Relaxed structures: Mg2SSe

In Mg2SSe, one Mg atom in 14 (next to 3 S and 1 Se) was replaced by Cd, In or Sb. All runs used one cell of 28 atoms, in which the atoms and the lattice relaxed.

Cd substituting for Mg (next to 3 S and 1 Se) in Mg2SSe (R3m), 1 in 14, relaxed in r2SCAN (VASP):
{"group": "R3", "cell": {"a": 10.866, "c": 20.136}, "sites": [["Cd", "3a", 0, 0, 0.0027], ["Mg", "3a", 0, 0, 0.4965], ["Mg", "9b", 0.0464, 0.8101, 0.6704], ["Mg", "9b", 0.0477, 0.8087, 0.1637], ["Mg", "9b", 0.141, 0.4264, 0.4958], ["Mg", "9b", 0.1432, 0.4303, 0.0032], ["S", "3a", 0, 0, 0.3748], ["S", "9b", 0.0494, 0.8033, 0.0424], ["S", "9b", 0.1417, 0.4283, 0.3742], ["Se", "3a", 0, 0, 0.8713], ["Se", "9b", 0.0482, 0.8104, 0.5428], ["Se", "9b", 0.1431, 0.429, 0.8756]]}

Cd substituting for Mg (next to 3 S and 1 Se) in Mg2SSe (R3m), 1 in 14, relaxed in PBEsol (VASP):
{"group": "R3", "cell": {"a": 10.851, "c": 20.121}, "sites": [["Cd", "3a", 0, 0, 0.9971], ["Mg", "3a", 0, 0, 0.5038], ["Mg", "9b", 0.0464, 0.2368, 0.6632], ["Mg", "9b", 0.048, 0.2401, 0.1709], ["Mg", "9b", 0.1424, 0.7143, 0.5032], ["Mg", "9b", 0.1435, 0.7135, 0.9962], ["S", "3a", 0, 0, 0.6255], ["S", "9b", 0.0471, 0.2383, 0.2925], ["S", "9b", 0.138, 0.7157, 0.6246], ["Se", "3a", 0, 0, 0.1278], ["Se", "9b", 0.0475, 0.2378, 0.7908], ["Se", "9b", 0.1434, 0.7145, 0.1238]]}

In substituting for Mg (next to 3 S and 1 Se) in Mg2SSe (R3m), 1 in 14, spin-polarized, relaxed in r2SCAN (VASP):
{"group": "R3", "cell": {"a": 10.955, "c": 20.051}, "sites": [["In", "3a", 0, 0, 0.0106], ["Mg", "3a", 0, 0, 0.496], ["Mg", "9b", 0.0411, 0.8101, 0.6704], ["Mg", "9b", 0.0483, 0.8064, 0.1634], ["Mg", "9b", 0.1405, 0.4267, 0.4965], ["Mg", "9b", 0.1428, 0.4349, 0.0023], ["S", "3a", 0, 0, 0.374], ["S", "9b", 0.0539, 0.7904, 0.042], ["S", "9b", 0.1392, 0.4303, 0.3743], ["Se", "3a", 0, 0, 0.8734], ["Se", "9b", 0.0496, 0.8122, 0.5426], ["Se", "9b", 0.1441, 0.4305, 0.8738]]}

In substituting for Mg (next to 3 S and 1 Se) in Mg2SSe (R3m), 1 in 14, spin-polarized, relaxed in PBEsol (VASP):
{"group": "R3", "cell": {"a": 10.932, "c": 20.091}, "sites": [["In", "3a", 0, 0, 0.9921], ["Mg", "3a", 0, 0, 0.5039], ["Mg", "9b", 0.0421, 0.2324, 0.6641], ["Mg", "9b", 0.0475, 0.2407, 0.1709], ["Mg", "9b", 0.1401, 0.7151, 0.5029], ["Mg", "9b", 0.1434, 0.7085, 0.9959], ["S", "3a", 0, 0, 0.6257], ["S", "9b", 0.0429, 0.2371, 0.2927], ["S", "9b", 0.1266, 0.7197, 0.6243], ["Se", "3a", 0, 0, 0.1284], ["Se", "9b", 0.0473, 0.2366, 0.7922], ["Se", "9b", 0.1453, 0.7162, 0.1236]]}

Sb substituting for Mg (next to 3 S and 1 Se) in Mg2SSe (R3m), 1 in 14, spin-polarized, relaxed in r2SCAN (VASP):
{"group": "R3", "cell": {"a": 10.95, "c": 20.155}, "sites": [["Mg", "3a", 0, 0, 0.5054], ["Mg", "9b", 0.0397, 0.231, 0.6663], ["Mg", "9b", 0.0475, 0.2354, 0.1711], ["Mg", "9b", 0.1404, 0.7149, 0.5025], ["Mg", "9b", 0.1461, 0.7082, 0.9983], ["S", "3a", 0, 0, 0.6273], ["S", "9b", 0.0429, 0.2373, 0.2935], ["S", "9b", 0.1196, 0.721, 0.624], ["Sb", "3a", 0, 0, 0.9669], ["Se", "3a", 0, 0, 0.127], ["Se", "9b", 0.0475, 0.2386, 0.7937], ["Se", "9b", 0.146, 0.7165, 0.1251]]}

Sb substituting for Mg (next to 3 S and 1 Se) in Mg2SSe (R3m), 1 in 14, spin-polarized, relaxed in PBEsol (VASP):
{"group": "R3", "cell": {"a": 10.934, "c": 20.106}, "sites": [["Mg", "3a", 0, 0, 0.5058], ["Mg", "9b", 0.0387, 0.2309, 0.6662], ["Mg", "9b", 0.048, 0.2342, 0.1706], ["Mg", "9b", 0.1416, 0.7148, 0.5033], ["Mg", "9b", 0.1462, 0.7082, 0.9984], ["S", "3a", 0, 0, 0.6278], ["S", "9b", 0.0429, 0.2365, 0.2932], ["S", "9b", 0.1205, 0.7211, 0.6249], ["Sb", "3a", 0, 0, 0.9662], ["Se", "3a", 0, 0, 0.1229], ["Se", "9b", 0.0477, 0.2393, 0.7937], ["Se", "9b", 0.1452, 0.7157, 0.1255]]}
